Relaxed structures: BaMgAu2Zn2

In BaMgAu2Zn2, a fraction x of the Mg atoms was replaced by In. Every composition used one cell of 12 atoms with 2 of these sites, and the atoms and the lattice relaxed.

BaMgAu2Zn2 (C2/m), relaxed in SOGGA (VASP):
{"group": "C2/m", "cell": {"a": 7.778, "b": 4.498, "c": 7.42, "beta": 90.24}, "sites": [["Au", "4i", 0.166, 0.5, 0.6846], ["Ba", "2a", 0, 0, 0], ["Mg", "2c", 0, 0, 0.5], ["Zn", "4i", 0.1676, 0.5, 0.3197]]}

BaMgAu2Zn2 (C2/m), relaxed in r2SCAN+D4 (our DFT code):
{"group": "C2/m", "cell": {"a": 7.808, "b": 4.52, "c": 7.57, "beta": 90.24}, "sites": [["Au", "4i", 0.1661, 0.5, 0.6837], ["Ba", "2a", 0, 0, 0], ["Mg", "2c", 0, 0, 0.5], ["Zn", "4i", 0.1676, 0.5, 0.3227]]}

Ba2MgInAu4Zn4 (C2/m), relaxed in PBEsol (our DFT code):
{"group": "C2/m", "cell": {"a": 16.993, "b": 4.505, "c": 7.803, "beta": 117.26}, "sites": [["Au", "4i", 0.0926, 0, 0.4288], ["Au", "4i", 0.0946, 0.5, 0.9254], ["Ba", "4i", 0.2498, 0, 0.2501], ["In", "2a", 0, 0, 0], ["Mg", "2d", 0, 0.5, 0.5], ["Zn", "4i", 0.092, 0, 0.758], ["Zn", "4i", 0.0922, 0.5, 0.2606]]}

Ba2MgInAu4Zn4 (C2/m), relaxed in r2SCAN+D4 (our DFT code):
{"group": "C2/m", "cell": {"a": 17.191, "b": 4.513, "c": 7.809, "beta": 116.87}, "sites": [["Au", "4i", 0.0923, 0, 0.4291], ["Au", "4i", 0.0946, 0.5, 0.9254], ["Ba", "4i", 0.25, 0, 0.2503], ["In", "2a", 0, 0, 0], ["Mg", "2d", 0, 0.5, 0.5], ["Zn", "4i", 0.0905, 0, 0.757], ["Zn", "4i", 0.0911, 0.5, 0.2597]]}

BaInAu2Zn2 (C2/m), relaxed in r2SCAN (our DFT code):
{"group": "C2/m", "cell": {"a": 7.846, "b": 4.514, "c": 7.813, "beta": 90.08}, "sites": [["Au", "4i", 0.167, 0.5, 0.3089], ["Ba", "2a", 0, 0, 0], ["In", "2c", 0, 0, 0.5], ["Zn", "4i", 0.1659, 0.5, 0.6855]]}

BaInAu2Zn2 (C2/m), relaxed in PBEsol (our DFT code):
{"group": "C2/m", "cell": {"a": 7.81, "b": 4.492, "c": 7.652, "beta": 90.12}, "sites": [["Au", "4i", 0.1669, 0.5, 0.3087], ["Ba", "2a", 0, 0, 0], ["In", "2c", 0, 0, 0.5], ["Zn", "4i", 0.166, 0.5, 0.6883]]}
